Relaxed structures: BaPdZn2Si

Shear strain was applied to BaPdZn2Si between [110] and [001]. The strain is the decrease of the right angle between them, in hundredths of a radian. Indices refer to the conventional cell of the ordered crystal (I4mm). Only the atoms relaxed in the strained cells.

BaPdZn2Si (I4mm), relaxed in rVV10 (VASP):
{"group": "I4mm", "cell": {"a": 4.483, "c": 10.701}, "sites": [["Ba", "2a", 0, 0, 0.0034], ["Pd", "2a", 0, 0, 0.6158], ["Si", "2a", 0, 0, 0.3819], ["Zn", "4b", 0, 0.5, 0.2576]]}

BaPdZn2Si (I4mm), relaxed in r2SCAN+D3(BJ)-ATM (our DFT code):
{"group": "I4mm", "cell": {"a": 4.377, "c": 10.617}, "sites": [["Ba", "2a", 0, 0, 0.0042], ["Pd", "2a", 0, 0, 0.6162], ["Si", "2a", 0, 0, 0.3801], ["Zn", "4b", 0, 0.5, 0.2579]]}

BaPdZn2Si (I4mm), relaxed in SCAN+rVV10 (VASP):
{"group": "I4mm", "cell": {"a": 4.395, "c": 10.469}, "sites": [["Ba", "2a", 0, 0, 0.0042], ["Pd", "2a", 0, 0, 0.6173], ["Si", "2a", 0, 0, 0.3815], ["Zn", "4b", 0, 0.5, 0.2566]]}

BaPdZn2Si (I4mm), relaxed in HISS (our DFT code):
{"group": "I4mm", "cell": {"a": 4.387, "c": 10.819}, "sites": [["Ba", "2a", 0, 0, 0.0032], ["Pd", "2a", 0, 0, 0.614], ["Si", "2a", 0, 0, 0.3808], ["Zn", "4b", 0, 0.5, 0.2591]]}

BaPdZn2Si (I4mm), +1.5% shear strain between [110] and [001], relaxed in r2SCAN (our DFT code):
{"group": "Cm", "cell": {"a": 6.226, "b": 6.226, "c": 6.125, "beta": 119.69}, "sites": [["Ba", "2a", 0.4968, 0.5, 0.992], ["Pd", "2a", 0.3832, 0, 0.7671], ["Si", "2a", 0.1193, 0.5, 0.2393], ["Zn", "4b", 0.4922, 0.2512, 0.4846]]}

BaPdZn2Si (I4mm), +1.5% shear strain between [110] and [001], relaxed in PBEsol (our DFT code):
{"group": "Cm", "cell": {"a": 6.177, "b": 6.177, "c": 6.037, "beta": 119.91}, "sites": [["Ba", "2a", 0.4976, 0.5, 0.9934], ["Pd", "2a", 0.3828, 0, 0.7669], ["Si", "2a", 0.1181, 0.5, 0.2363], ["Zn", "4b", 0.4927, 0.2512, 0.4855]]}

BaPdZn2Si (I4mm), +1.5% shear strain between [110] and [001], relaxed in rVV10 (VASP):
{"group": "Cm", "cell": {"a": 6.339, "b": 6.339, "c": 6.181, "beta": 119.99}, "sites": [["Ba", "2a", 0.4973, 0.5, 0.9933], ["Pd", "2a", 0.3838, 0, 0.7685], ["Si", "2a", 0.1177, 0.5, 0.2363], ["Zn", "4b", 0.4924, 0.251, 0.4848]]}

BaPdZn2Si (I4mm), +1.5% shear strain between [110] and [001], relaxed in r2SCAN+D3(BJ)-ATM (our DFT code):
{"group": "Cm", "cell": {"a": 6.19, "b": 6.19, "c": 6.105, "beta": 119.6}, "sites": [["Ba", "2a", 0.4967, 0.5, 0.9917], ["Pd", "2a", 0.3835, 0, 0.7677], ["Si", "2a", 0.1196, 0.5, 0.2398], ["Zn", "4b", 0.492, 0.2512, 0.4842]]}

BaPdZn2Si (I4mm), +1.5% shear strain between [110] and [001], relaxed in HSE06 (our DFT code):
{"group": "Cm", "cell": {"a": 6.251, "b": 6.251, "c": 6.173, "beta": 119.56}, "sites": [["Ba", "2a", 0.0016, 0, 0.0053], ["Pd", "2a", 0.1156, 0.5, 0.23], ["Si", "2a", 0.383, 0, 0.7656], ["Zn", "4b", 0.008, 0.249, 0.5158]]}

BaPdZn2Si (I4mm), +3% shear strain between [110] and [001], relaxed in r2SCAN (our DFT code):
{"group": "Cm", "cell": {"a": 6.227, "b": 6.226, "c": 6.085, "beta": 119.04}, "sites": [["Ba", "2a", 0.0022, 0, 0.0078], ["Pd", "2a", 0.1172, 0.5, 0.233], ["Si", "2a", 0.3811, 0, 0.7608], ["Zn", "4b", 0.0078, 0.2476, 0.5154]]}

BaPdZn2Si (I4mm), +3% shear strain between [110] and [001], relaxed in PBEsol (our DFT code):
{"group": "Cm", "cell": {"a": 6.177, "b": 6.177, "c": 5.997, "beta": 119.27}, "sites": [["Ba", "2a", 0.4985, 0.5, 0.9936], ["Pd", "2a", 0.3822, 0, 0.7668], ["Si", "2a", 0.1179, 0.5, 0.2362], ["Zn", "4b", 0.4926, 0.2524, 0.4855]]}

BaPdZn2Si (I4mm), +3% shear strain between [110] and [001], relaxed in rVV10 (VASP):
{"group": "Cm", "cell": {"a": 6.339, "b": 6.339, "c": 6.14, "beta": 119.35}, "sites": [["Ba", "2a", 0.498, 0.5, 0.9935], ["Pd", "2a", 0.3834, 0, 0.7684], ["Si", "2a", 0.1174, 0.5, 0.2361], ["Zn", "4b", 0.4925, 0.252, 0.4848]]}

BaPdZn2Si (I4mm), +3% shear strain between [110] and [001], relaxed in r2SCAN+D3(BJ)-ATM (our DFT code):
{"group": "Cm", "cell": {"a": 6.19, "b": 6.19, "c": 6.065, "beta": 118.95}, "sites": [["Ba", "2a", 0.0023, 0, 0.0081], ["Pd", "2a", 0.1169, 0.5, 0.2324], ["Si", "2a", 0.3808, 0, 0.7603], ["Zn", "4b", 0.0081, 0.2475, 0.5158]]}

BaPdZn2Si (I4mm), +3% shear strain between [110] and [001], relaxed in HSE06 (our DFT code):
{"group": "Cm", "cell": {"a": 6.251, "b": 6.251, "c": 6.132, "beta": 118.91}, "sites": [["Ba", "2a", 0.0005, 0, 0.0051], ["Pd", "2a", 0.1161, 0.5, 0.2299], ["Si", "2a", 0.3831, 0, 0.7656], ["Zn", "4b", 0.0083, 0.2481, 0.5159]]}

BaPdZn2Si (I4mm), +4.5% shear strain between [110] and [001], relaxed in r2SCAN (our DFT code):
{"group": "Cm", "cell": {"a": 6.228, "b": 6.226, "c": 6.044, "beta": 118.4}, "sites": [["Ba", "2a", 0.0012, 0, 0.0075], ["Pd", "2a", 0.1176, 0.5, 0.2331], ["Si", "2a", 0.3815, 0, 0.761], ["Zn", "4b", 0.0079, 0.2464, 0.5154]]}

BaPdZn2Si (I4mm), +4.5% shear strain between [110] and [001], relaxed in PBEsol (our DFT code):
{"group": "Cm", "cell": {"a": 6.178, "b": 6.177, "c": 5.957, "beta": 118.62}, "sites": [["Ba", "2a", 0.0005, 0, 0.0062], ["Pd", "2a", 0.1184, 0.5, 0.2333], ["Si", "2a", 0.3824, 0, 0.764], ["Zn", "4b", 0.0075, 0.2464, 0.5145]]}

BaPdZn2Si (I4mm), +4.5% shear strain between [110] and [001], relaxed in rVV10 (VASP):
{"group": "Cm", "cell": {"a": 6.34, "b": 6.339, "c": 6.099, "beta": 118.7}, "sites": [["Ba", "2a", 0.0012, 0, 0.0063], ["Pd", "2a", 0.1171, 0.5, 0.2317], ["Si", "2a", 0.3831, 0, 0.7641], ["Zn", "4b", 0.0074, 0.2469, 0.5151]]}

BaPdZn2Si (I4mm), +4.5% shear strain between [110] and [001], relaxed in r2SCAN+D3(BJ)-ATM (our DFT code):
{"group": "Cm", "cell": {"a": 6.191, "b": 6.19, "c": 6.025, "beta": 118.31}, "sites": [["Ba", "2a", 0.0013, 0, 0.0078], ["Pd", "2a", 0.1173, 0.5, 0.2325], ["Si", "2a", 0.3813, 0, 0.7605], ["Zn", "4b", 0.0082, 0.2461, 0.5158]]}

BaPdZn2Si (I4mm), +4.5% shear strain between [110] and [001], relaxed in SCAN+rVV10 (VASP):
{"group": "Cm", "cell": {"a": 6.218, "b": 6.216, "c": 5.967, "beta": 118.79}, "sites": [["Ba", "2a", 0.4993, 0.5, 0.9925], ["Pd", "2a", 0.3819, 0, 0.7662], ["Si", "2a", 0.1185, 0.5, 0.2374], ["Zn", "4b", 0.492, 0.2527, 0.4857]]}

BaPdZn2Si (I4mm), +4.5% shear strain between [110] and [001], relaxed in HISS (our DFT code):
{"group": "Cm", "cell": {"a": 6.207, "b": 6.205, "c": 6.114, "beta": 117.89}, "sites": [["Ba", "2a", 0.4995, 0.5, 0.0058], ["Pd", "2a", 0.1151, 0.5, 0.2279], ["Si", "2a", 0.3817, 0, 0.762], ["Zn", "4b", 0.0099, 0.2463, 0.5184]]}

BaPdZn2Si (I4mm), +4.5% shear strain between [110] and [001], relaxed in HSE06 (our DFT code):
{"group": "Cm", "cell": {"a": 6.252, "b": 6.251, "c": 6.092, "beta": 118.26}, "sites": [["Ba", "2a", 0.4993, 0.5, 0.0048], ["Pd", "2a", 0.1166, 0.5, 0.2298], ["Si", "2a", 0.3832, 0, 0.7657], ["Zn", "4b", 0.0085, 0.2471, 0.516]]}
